Relaxed structures: Mn3Si

Films of Mn3Si with (100) faces were cut to different thicknesses. Each has the bulk's composition, and bare surfaces. The in-plane lattice was held at the bulk's, and all atoms relaxed.

The (100) surface of Mn3Si (Pmmn), 4.1 Å film, spin-polarized, relaxed in PBEsol (doubtful):
8
Lattice="5.0288 0 0 0 4.2444 0 0 0 15.0408" pbc="T T F"
Si 0 0.784 6.328
Mn 2.514 0.695 6.525
Mn 1.211 2.9 6.594
Mn 3.818 2.9 6.594
Mn 1.304 1.344 8.447
Mn 3.725 1.344 8.447
Mn 0 3.549 8.516
Si 2.514 3.461 8.713

The (100) surface of Mn3Si (Pmmn), 6.1 Å film, spin-polarized, relaxed in PBEsol (doubtful):
12
Lattice="5.0288 0 0 0 4.2444 0 0 0 17.0815" pbc="T T F"
Si 0 0.741 6.331
Mn 2.514 0.746 6.569
Mn 1.198 2.852 6.581
Mn 3.831 2.852 6.581
Mn 1.214 1.336 8.541
Mn 3.815 1.336 8.541
Si 2.514 3.429 8.541
Mn 0 3.644 8.541
Mn 2.514 0.746 10.513
Mn 1.198 2.852 10.5
Mn 3.831 2.852 10.5
Si 0 0.741 10.751

The (100) surface of Mn3Si (Pmmn), 8.2 Å film, spin-polarized, relaxed in PBEsol (doubtful):
16
Lattice="5.0288 0 0 0 4.2444 0 0 0 19.1223" pbc="T T F"
Si 0 0.763 6.34
Mn 2.514 0.772 6.548
Mn 1.207 2.882 6.579
Mn 3.822 2.882 6.579
Mn 1.238 1.369 8.528
Mn 3.791 1.369 8.528
Si 2.514 3.453 8.534
Mn 0 3.619 8.562
Mn 2.514 0.626 10.56
Si 0 0.791 10.588
Mn 1.277 2.876 10.595
Mn 3.752 2.876 10.595
Mn 1.308 1.363 12.543
Mn 3.721 1.363 12.543
Mn 0 3.473 12.574
Si 2.514 3.481 12.782

The (100) surface of Mn3Si (Pmmn), 10.2 Å film, spin-polarized, relaxed in PBEsol (doubtful):
20
Lattice="5.0288 0 0 0 4.2444 0 0 0 21.1631" pbc="T T F"
Si 0 0.713 6.342
Mn 2.514 0.725 6.581
Mn 1.235 2.834 6.596
Mn 3.794 2.834 6.596
Mn 1.23 1.36 8.514
Mn 3.799 1.36 8.514
Mn 0 3.609 8.548
Si 2.514 3.485 8.601
Si 0 0.771 10.582
Mn 2.514 0.776 10.582
Mn 1.271 2.859 10.582
Mn 3.758 2.859 10.582
Mn 1.23 1.36 12.649
Mn 3.799 1.36 12.649
Si 2.514 3.485 12.562
Mn 0 3.609 12.615
Mn 2.514 0.725 14.582
Mn 1.235 2.834 14.567
Mn 3.794 2.834 14.567
Si 0 0.713 14.821
